Tetragonal TiNbCN from first principles

The starting structure is that of TiNbN2 (P4/mmm), with 1/2 of the N replaced by C in one ordered arrangement.

How was it computed?
The geometry is from PBEsol (VASP, 520 eV cutoff) under symmetry constraints. Values from the machine-learned potential PET-OMAD-S and MS2 (VASP) follow a separate relaxation.

Computing times, on virtual CPUs of a shared server
Method | k-points | One run
PBEsol (VASP) | 11×11×8 | 57 s on 1 CPU
MS2 (VASP) | 11×11×8 | 3.3 min on 1 CPU
PET-OMAD-S | n/a | under 1 s on 1 CPU
One run is the wall time to compute the 4-atom cell from scratch, at fixed geometry with those k-points, plus any analysis of its bands, orbitals and charges, which differs between methods.

The density of states is a broadened average over interpolated bands, and can be 20% or more from the value at the Fermi level itself. The formation energy's elemental references include diamond-cubic C. The Fermi velocity is from interpolated bands, which at times puts it 10 to 20% too low.

What does the calculation predict?
Property | PBEsol | PET-OMAD-S | MS2
Formation energy (eV/atom) | −1.198 | −1.184 | −1.028
Volume per atom (Å³) | 10.19 | 10.23 | 10.49
Bulk modulus (GPa) | 308 | 275 | n/a
Density of states at E_F (states/eV per atom) | 0.36 | n/a | 0.36
Shear modulus (GPa) | 199 | 156 | n/a
Debye temperature from elasticity (K) | 824 | 731 | n/a
Highest phonon at Γ (cm⁻¹) | 613 | 619 | n/a
Mean Fermi velocity (10⁵ m/s) | 7.5 | n/a | 7.6

It has no band gap in PBEsol, and the states at the Fermi level are mainly Ti d and Nb d.

What is known of its stability?
At 0 K, PBEsol finds no imaginary vibration at the zone centre.

Where are the atoms?
The crystal is tetragonal (P4/mmm). Its primitive cell in extended XYZ format, in Å:
4
Lattice="3.0666 0 0 0 3.0666 0 0 0 4.3362" pbc="T T T"
C 1.533 1.533 0
N 0 0 2.168
Ti 0 0 0
Nb 1.533 1.533 2.168